Relaxed structures: Ti3Co2Cu

The outermost plane of Co on both faces of a (110) film of Ti3Co2Cu was replaced by Ru, Rh or Ir. The film has 24 atoms in its cell. They relaxed, at the in-plane lattice that an earlier step gave it.

A (110) film of Ti3Co2Cu, about 8 Å thick, spin-polarized, relaxed in PBEsol:
24
Lattice="8.9889 0 0 0 4.175 0 0 0 19.2606" pbc="T T F"
Ti 0 2.088 6.447
Ti 2.804 2.088 6.443
Ti 6.185 2.088 6.443
Cu 4.494 0 6.65
Co 1.489 0 6.765
Co 7.5 0 6.765
Cu 4.494 2.088 8.35
Ti 0 0 8.597
Ti 2.936 0 8.61
Ti 6.052 0 8.61
Co 1.451 2.088 8.556
Co 7.538 2.088 8.556
Co 1.451 0 10.705
Co 7.538 0 10.705
Ti 0 2.088 10.664
Ti 2.936 2.088 10.651
Ti 6.052 2.088 10.651
Cu 4.494 0 10.911
Co 1.489 2.088 12.495
Co 7.5 2.088 12.495
Cu 4.494 2.088 12.611
Ti 0 0 12.813
Ti 2.804 0 12.818
Ti 6.185 0 12.818

A (110) film of Ti3Co2Cu, about 8 Å thick, spin-polarized, relaxed in r2SCAN (doubtful):
24
Lattice="8.9889 0 0 0 4.175 0 0 0 19.2606" pbc="T T F"
Ti 2.871 2.088 6.305
Ti 6.118 2.088 6.305
Ti 0 2.088 6.37
Cu 4.494 0 6.566
Co 1.51 0 6.66
Co 7.479 0 6.66
Cu 4.494 2.088 8.341
Co 1.507 2.088 8.524
Co 7.481 2.088 8.524
Ti 0 0 8.558
Ti 2.958 0 8.562
Ti 6.031 0 8.562
Co 1.507 0 10.737
Co 7.481 0 10.737
Ti 0 2.088 10.702
Ti 2.958 2.088 10.699
Ti 6.031 2.088 10.699
Cu 4.494 0 10.92
Co 1.51 2.088 12.601
Co 7.479 2.088 12.601
Cu 4.494 2.088 12.694
Ti 0 0 12.89
Ti 2.871 0 12.956
Ti 6.118 0 12.956

A (110) film of Ti3Co2Cu, about 8 Å thick, with Ru for the outermost Co, relaxed in PBEsol:
24
Lattice="8.9889 0 0 0 4.175 0 0 0 19.3792" pbc="T T F"
Ti 2.894 2.088 6.393
Ti 6.095 2.088 6.393
Ti 0 2.088 6.46
Ru 1.527 0 6.683
Cu 4.494 0 6.665
Ru 7.462 0 6.683
Cu 4.494 2.088 8.406
Co 1.454 2.088 8.63
Co 7.535 2.088 8.63
Ti 0 0 8.676
Ti 2.948 0 8.664
Ti 6.041 0 8.664
Co 1.454 0 10.749
Co 7.535 0 10.749
Ti 0 2.088 10.703
Ti 2.948 2.088 10.715
Ti 6.041 2.088 10.715
Cu 4.494 0 10.973
Ru 1.527 2.088 12.697
Cu 4.494 2.088 12.714
Ru 7.462 2.088 12.697
Ti 0 0 12.92
Ti 2.894 0 12.986
Ti 6.095 0 12.986

A (110) film of Ti3Co2Cu, about 8 Å thick, with Ru for the outermost Co, relaxed in r2SCAN:
24
Lattice="8.9889 0 0 0 4.175 0 0 0 19.3792" pbc="T T F"
Ti 2.9 2.088 6.316
Ti 6.089 2.088 6.316
Ti 0 2.088 6.403
Cu 4.494 0 6.624
Ru 1.534 0 6.666
Ru 7.455 0 6.666
Cu 4.494 2.088 8.352
Ti 2.961 0 8.65
Ti 6.027 0 8.65
Co 1.456 2.088 8.635
Co 7.533 2.088 8.635
Ti 0 0 8.66
Co 1.456 0 10.744
Co 7.533 0 10.744
Ti 0 2.088 10.719
Ti 2.961 2.088 10.729
Ti 6.027 2.088 10.729
Cu 4.494 0 11.027
Ru 1.534 2.088 12.713
Ru 7.455 2.088 12.713
Cu 4.494 2.088 12.755
Ti 0 0 12.976
Ti 2.9 0 13.063
Ti 6.089 0 13.063

A (110) film of Ti3Co2Cu, about 8 Å thick, with Rh for the outermost Co, spin-polarized, relaxed in PBEsol:
24
Lattice="8.9889 0 0 0 4.175 0 0 0 19.3792" pbc="T T F"
Ti 2.903 2.088 6.407
Ti 6.086 2.088 6.407
Ti 0 2.088 6.459
Rh 1.51 0 6.659
Cu 4.494 0 6.684
Rh 7.479 0 6.659
Cu 4.494 2.088 8.379
Co 1.45 2.088 8.607
Co 7.539 2.088 8.607
Ti 0 0 8.702
Ti 2.964 0 8.705
Ti 6.024 0 8.705
Ti 0 2.088 10.677
Ti 2.964 2.088 10.674
Ti 6.024 2.088 10.674
Co 1.45 0 10.773
Co 7.539 0 10.773
Cu 4.494 0 11.001
Rh 1.51 2.088 12.72
Cu 4.494 2.088 12.695
Rh 7.479 2.088 12.72
Ti 0 0 12.92
Ti 2.903 0 12.972
Ti 6.086 0 12.972

A (110) film of Ti3Co2Cu, about 8 Å thick, with Rh for the outermost Co, spin-polarized, relaxed in r2SCAN (doubtful):
24
Lattice="8.9889 0 0 0 4.175 0 0 0 19.3792" pbc="T T F"
Ti 2.935 2.088 6.268
Ti 6.054 2.088 6.268
Ti 0 2.088 6.351
Rh 1.523 0 6.613
Cu 4.494 0 6.605
Rh 7.466 0 6.613
Cu 4.494 2.088 8.299
Co 1.496 2.088 8.573
Co 7.493 2.088 8.573
Ti 0 0 8.665
Ti 2.995 0 8.673
Ti 5.994 0 8.673
Ti 0 2.088 10.714
Ti 2.995 2.088 10.706
Ti 5.994 2.088 10.706
Co 1.496 0 10.807
Co 7.493 0 10.807
Cu 4.494 0 11.081
Rh 1.523 2.088 12.766
Cu 4.494 2.088 12.774
Rh 7.466 2.088 12.766
Ti 0 0 13.028
Ti 2.935 0 13.112
Ti 6.054 0 13.112

A (110) film of Ti3Co2Cu, about 8 Å thick, with Ir for the outermost Co, spin-polarized, relaxed in PBEsol:
24
Lattice="8.9889 0 0 0 4.175 0 0 0 19.3792" pbc="T T F"
Ti 2.909 2.088 6.337
Ti 6.08 2.088 6.337
Ti 0 2.088 6.403
Ir 1.518 0 6.668
Cu 4.494 0 6.66
Ir 7.47 0 6.668
Cu 4.494 2.088 8.339
Co 1.453 2.088 8.618
Co 7.535 2.088 8.618
Ti 0 0 8.704
Ti 2.979 0 8.692
Ti 6.01 0 8.692
Ti 0 2.088 10.676
Ti 2.979 2.088 10.687
Ti 6.01 2.088 10.687
Co 1.453 0 10.761
Co 7.535 0 10.761
Cu 4.494 0 11.04
Ir 1.518 2.088 12.711
Cu 4.494 2.088 12.719
Ir 7.47 2.088 12.711
Ti 0 0 12.976
Ti 2.909 0 13.042
Ti 6.08 0 13.042

A (110) film of Ti3Co2Cu, about 8 Å thick, with Ir for the outermost Co, spin-polarized, relaxed in r2SCAN (doubtful):
24
Lattice="8.9889 0 0 0 4.175 0 0 0 19.3792" pbc="T T F"
Ti 2.932 2.088 6.215
Ti 6.057 2.088 6.215
Ti 0 2.088 6.296
Ir 1.53 0 6.61
Cu 4.494 0 6.597
Ir 7.459 0 6.61
Cu 4.494 2.088 8.283
Co 1.503 2.088 8.574
Co 7.486 2.088 8.574
Ti 0 0 8.662
Ti 2.993 0 8.652
Ti 5.996 0 8.652
Ti 0 2.088 10.718
Ti 2.993 2.088 10.727
Ti 5.996 2.088 10.727
Co 1.503 0 10.805
Co 7.486 0 10.805
Cu 4.494 0 11.096
Ir 1.53 2.088 12.769
Cu 4.494 2.088 12.782
Ir 7.459 2.088 12.769
Ti 0 0 13.083
Ti 2.932 0 13.164
Ti 6.057 0 13.164
